Relaxed structures: TlInP2S7

The amount of Ge in TlInP2S7 was varied, by putting it in place of one P atom in cells of 33 and 22 atoms. In each cell the atoms and the lattice relaxed.

Ge substituting for P in TlInP2S7 (C2), 16.7% Ge, spin-polarized, relaxed in PBE:
33
Lattice="-7.7267 -0.0705 -6.469 0.033 -10.1033 -0.1456 -5.7645 5.1664 6.9941" pbc="T T T"
S -6.611 -3.191 -4.96
Tl -8.535 -0.73 -3.24
S -2.78 -0.044 -1.838
S -7.155 -5.163 -1.638
S -5.651 -8.113 -1.507
S -11.672 -0.216 -1.535
S -10.123 -3.11 -1.278
S -1.653 -6.949 -1.096
S -6.174 -1.737 -0.893
S -10.549 3.3 -0.598
Ge -1.726 -1.521 -0.545
P -6.174 -6.47 -0.421
P -10.705 -1.45 -0.234
S -4.431 -5.274 0.061
In -4.466 0.152 0.164
In -8.921 -4.853 0.307
S -9.008 -0.212 0.276
S -13.366 4.906 0.505
P -2.741 -6.532 0.568
P -7.277 -1.414 0.774
P -11.736 3.642 1.025
S -2.989 -1.749 1.25
S -7.266 -6.787 1.268
S -11.853 -1.734 1.417
S -1.716 -5.258 1.781
S -3.38 1.963 1.814
S -7.819 -3.051 1.88
S -6.341 -0.118 2.032
S -10.719 4.811 2.371
Tl -5.017 -5.823 3.511
Tl -9.571 -0.66 3.686
S -6.894 1.915 5.214
In -5.733 0.291 6.83

Ge substituting for P in TlInP2S7 (C2), 25% Ge, spin-polarized, relaxed in PBE:
22
Lattice="-9.1528 -0.0838 0.2571 3.2862 -4.7787 6.5461 3.3873 5.3535 6.9334" pbc="T T T"
S -6.233 -0.512 1.6
Tl -0.495 -0.736 3.369
S -2.323 -2.834 5.028
S -4.12 0.334 5.139
S 2.088 2.18 5.381
S -3.233 2.895 5.746
S 1.657 -1.481 5.794
Ge -2.925 -1.155 6.344
P 1.65 3.873 6.412
In -1.049 -4.359 6.662
S -1.129 0.193 6.892
In 3.338 0.379 6.937
S -5.695 4.955 7.036
P 0.498 -1.075 7.412
P -4.069 3.596 7.456
S -4.209 -1.575 8.09
S 0.588 3.697 8.123
S -0.191 -2.737 8.443
S 1.521 0.032 8.779
S -4.687 2.154 8.764
Tl -2.148 -0.374 10.096
S 3.919 0.351 11.688
